Relaxed structures: Ba2Zn2Se3S

The S and Se atoms of Ba2Zn2Se3S were arranged in different patterns on the sites that they share. All patterns used one cell of 16 atoms with 8 of these sites, and the atoms and the lattice relaxed.

Ba2Zn2Se3S (Pm), relaxed in HSE06 (VASP):
{"group": "Pm", "cell": {"a": 7.19, "b": 5.328, "c": 7.244, "beta": 92.38}, "sites": [["Ba", "1a", 0.0097, 0, 0.5034], ["Ba", "1b", 0.4923, 0.5, 0.9851], ["S", "1a", 0.2403, 0, 0.8763], ["Se", "1a", 0.7441, 0, 0.1334], ["Se", "1b", 0.1511, 0.5, 0.2596], ["Se", "1b", 0.8594, 0.5, 0.7396], ["Zn", "2c", 0.0015, 0.2491, 0.0013]]}

Ba2Zn2Se3S (Pm), relaxed in PBEsol (GPAW):
{"group": "Pm", "cell": {"a": 7.092, "b": 5.254, "c": 7.154, "beta": 92.6}, "sites": [["Ba", "1a", 0.011, 0, 0.5031], ["Ba", "1b", 0.4904, 0.5, 0.9812], ["S", "1a", 0.2436, 0, 0.8796], ["Se", "1a", 0.7402, 0, 0.1317], ["Se", "1b", 0.1516, 0.5, 0.2636], ["Se", "1b", 0.8611, 0.5, 0.7363], ["Zn", "2c", 0.0011, 0.2493, 0.0023]]}

Ba2Zn2Se3S (Pm), relaxed in r2SCAN (VASP):
{"group": "Pm", "cell": {"a": 7.186, "b": 5.306, "c": 7.248, "beta": 92.57}, "sites": [["Ba", "1a", 0.0097, 0, 0.5033], ["Ba", "1b", 0.4914, 0.5, 0.9835], ["S", "1a", 0.2401, 0, 0.8787], ["Se", "1a", 0.744, 0, 0.1315], ["Se", "1b", 0.1507, 0.5, 0.2601], ["Se", "1b", 0.8607, 0.5, 0.7397], ["Zn", "2c", 0.0017, 0.249, 0.0017]]}

Ba2Zn2Se3S (P1), relaxed in PBEsol (GPAW):
16
Lattice="-7.1266 -0.0011 -5.2543 7.1273 -0.0004 -5.2551 0 -7.1305 -5.2557" pbc="T T T"
Se -0.948 -5.285 -13.135
S -5.371 -6.224 -10.514
Se 1.871 -6.144 -10.508
Ba -0.056 -3.598 -10.448
Zn 0.021 -0.021 -9.2
Ba -3.551 -6.997 -7.943
S -0.876 -5.401 -7.888
Se 1.049 -1.861 -7.885
Ba 3.525 -7.075 -7.82
Zn 0.023 -0.022 -6.568
Ba 0.02 -3.649 -5.317
Se -1.838 -1.011 -5.257
Se 5.257 -0.954 -5.252
Zn 0.021 -0.024 -3.937
Se 0.991 -1.894 -2.625
Zn 0.016 -0.023 -1.314

Ba2Zn2Se3S (P1), relaxed in r2SCAN (VASP):
16
Lattice="-7.2198 -0.0043 -5.307 7.22 0.0025 -5.3072 -0.0033 -7.2229 -5.3084" pbc="T T T"
Se -0.969 -5.377 -13.265
S -5.472 -6.306 -10.618
Se 1.865 -6.224 -10.614
Ba -0.052 -3.642 -10.559
Zn 0.024 -0.018 -9.291
Ba -3.597 -7.104 -8.014
S -0.895 -5.496 -7.967
Se 1.056 -1.864 -7.963
Ba 3.571 -7.169 -7.906
Zn 0.022 -0.023 -6.636
Ba 0.016 -3.693 -5.364
Se -1.841 -1.018 -5.311
Se 5.355 -0.967 -5.303
Zn 0.019 -0.023 -3.975
Se 1.007 -1.891 -2.652
Zn 0.019 -0.018 -1.328
